Relaxed structures: Mg2CdZn2O5

Biaxial strain was applied to Mg2CdZn2O5 in the (10-10) plane. Positive strain is tensile. Indices refer to the conventional cell of the ordered crystal (R3m). The atoms and the rest of the lattice relaxed, so that the only stress is the imposed one.

Mg2CdZn2O5 (R3m), relaxed in LDA (CP2K):
{"group": "R3m", "cell": {"a": 3.255, "c": 40.485}, "sites": [["Cd", "3a", 0, 0, 0.7984], ["Mg", "3a", 0, 0, 0.3964], ["Mg", "3a", 0, 0, 0.9985], ["O", "3a", 0, 0, 0.1567], ["O", "3a", 0, 0, 0.3478], ["O", "3a", 0, 0, 0.5527], ["O", "3a", 0, 0, 0.7446], ["O", "3a", 0, 0, 0.9498], ["Zn", "3a", 0, 0, 0.2043], ["Zn", "3a", 0, 0, 0.6008]]}

Mg2CdZn2O5 (R3m), +0.75% biaxial strain in the (10-10) plane, relaxed in PBE (VASP):
{"group": "Cm", "cell": {"a": 5.708, "b": 3.345, "c": 13.988, "beta": 97.29}, "sites": [["Cd", "2a", 0.2968, 0.5, 0.3939], ["Mg", "2a", 0.3961, 0, 0.188], ["Mg", "2a", 0.4984, 0.5, 0.9964], ["O", "2a", 0.0535, 0.5, 0.6592], ["O", "2a", 0.1564, 0, 0.4688], ["O", "2a", 0.2453, 0.5, 0.2322], ["O", "2a", 0.3485, 0, 0.0439], ["O", "2a", 0.4513, 0.5, 0.8527], ["Zn", "2a", 0.1006, 0.5, 0.8034], ["Zn", "2a", 0.2032, 0, 0.6116]]}

Mg2CdZn2O5 (R3m), +0.75% biaxial strain in the (10-10) plane, relaxed in LDA (CP2K):
{"group": "Cm", "cell": {"a": 5.59, "b": 3.279, "c": 13.704, "beta": 97.21}, "sites": [["Cd", "2a", 0.2973, 0.5, 0.3949], ["Mg", "2a", 0.3973, 0, 0.1892], ["Mg", "2a", 0.4977, 0.5, 0.9951], ["O", "2a", 0.0531, 0.5, 0.6585], ["O", "2a", 0.1571, 0, 0.4703], ["O", "2a", 0.2469, 0.5, 0.2343], ["O", "2a", 0.3484, 0, 0.0439], ["O", "2a", 0.4498, 0.5, 0.8497], ["Zn", "2a", 0.0994, 0.5, 0.802], ["Zn", "2a", 0.203, 0, 0.6123]]}

Mg2CdZn2O5 (R3m), +1.5% biaxial strain in the (10-10) plane, relaxed in PBE (VASP):
{"group": "Cm", "cell": {"a": 5.664, "b": 3.37, "c": 14.069, "beta": 96.58}, "sites": [["Cd", "2a", 0.204, 0, 0.6062], ["Mg", "2a", 0.0021, 0, 0.0038], ["Mg", "2a", 0.1039, 0.5, 0.8122], ["O", "2a", 0.0486, 0, 0.147], ["O", "2a", 0.1511, 0.5, 0.9558], ["O", "2a", 0.2535, 0, 0.7675], ["O", "2a", 0.3431, 0.5, 0.5311], ["O", "2a", 0.4459, 0, 0.3406], ["Zn", "2a", 0.2974, 0.5, 0.3889], ["Zn", "2a", 0.4004, 0, 0.1969]]}

Mg2CdZn2O5 (R3m), +1.5% biaxial strain in the (10-10) plane, relaxed in LDA (CP2K):
{"group": "Cm", "cell": {"a": 5.543, "b": 3.304, "c": 13.783, "beta": 96.48}, "sites": [["Cd", "2a", 0.2041, 0, 0.6053], ["Mg", "2a", 0.0021, 0, 0.0051], ["Mg", "2a", 0.1016, 0.5, 0.811], ["O", "2a", 0.0503, 0, 0.15], ["O", "2a", 0.1504, 0.5, 0.9557], ["O", "2a", 0.2508, 0, 0.7652], ["O", "2a", 0.343, 0.5, 0.5296], ["O", "2a", 0.4471, 0, 0.3413], ["Zn", "2a", 0.2986, 0.5, 0.3883], ["Zn", "2a", 0.402, 0, 0.1985]]}

Mg2CdZn2O5 (R3m), +2.25% biaxial strain in the (10-10) plane, relaxed in PBE (VASP):
{"group": "Cm", "cell": {"a": 5.62, "b": 3.395, "c": 14.151, "beta": 95.86}, "sites": [["Cd", "2a", 0.2951, 0.5, 0.3937], ["Mg", "2a", 0.3962, 0, 0.1876], ["Mg", "2a", 0.4975, 0.5, 0.996], ["O", "2a", 0.0545, 0.5, 0.6596], ["O", "2a", 0.1572, 0, 0.469], ["O", "2a", 0.2478, 0.5, 0.2328], ["O", "2a", 0.3495, 0, 0.0444], ["O", "2a", 0.4515, 0.5, 0.8533], ["Zn", "2a", 0.0987, 0.5, 0.8028], ["Zn", "2a", 0.202, 0, 0.6107]]}

Mg2CdZn2O5 (R3m), +2.25% biaxial strain in the (10-10) plane, relaxed in LDA (CP2K):
{"group": "Cm", "cell": {"a": 5.497, "b": 3.328, "c": 13.862, "beta": 95.72}, "sites": [["Cd", "2a", 0.2949, 0.5, 0.3945], ["Mg", "2a", 0.3997, 0, 0.1892], ["Mg", "2a", 0.4972, 0.5, 0.9949], ["O", "2a", 0.053, 0.5, 0.6588], ["O", "2a", 0.1573, 0, 0.4704], ["O", "2a", 0.2519, 0.5, 0.2353], ["O", "2a", 0.3501, 0, 0.0447], ["O", "2a", 0.4492, 0.5, 0.8502], ["Zn", "2a", 0.0964, 0.5, 0.801], ["Zn", "2a", 0.2002, 0, 0.6111]]}

Mg2CdZn2O5 (R3m), +2.25% biaxial strain in the (10-10) plane, other dimensions held, relaxed in PBE (VASP):
{"group": "Cm", "cell": {"a": 5.751, "b": 3.395, "c": 14.212, "beta": 97.75}, "sites": [["Cd", "2a", 0.2052, 0, 0.6052], ["Mg", "2a", 0.0022, 0, 0.0038], ["Mg", "2a", 0.1032, 0.5, 0.8119], ["O", "2a", 0.048, 0, 0.1474], ["O", "2a", 0.1508, 0.5, 0.9558], ["O", "2a", 0.2525, 0, 0.7671], ["O", "2a", 0.3432, 0.5, 0.5315], ["O", "2a", 0.4464, 0, 0.341], ["Zn", "2a", 0.2983, 0.5, 0.389], ["Zn", "2a", 0.4002, 0, 0.1971]]}

Mg2CdZn2O5 (R3m), +2.25% biaxial strain in the (10-10) plane, other dimensions held, relaxed in LDA (CP2K):
{"group": "Cm", "cell": {"a": 5.638, "b": 3.328, "c": 13.926, "beta": 97.76}, "sites": [["Cd", "2a", 0.2055, 0, 0.6042], ["Mg", "2a", 0.0025, 0, 0.005], ["Mg", "2a", 0.1001, 0.5, 0.8105], ["O", "2a", 0.0499, 0, 0.1506], ["O", "2a", 0.1501, 0.5, 0.9557], ["O", "2a", 0.2489, 0, 0.7647], ["O", "2a", 0.3432, 0.5, 0.53], ["O", "2a", 0.448, 0, 0.3418], ["Zn", "2a", 0.2998, 0.5, 0.3885], ["Zn", "2a", 0.4021, 0, 0.1988]]}
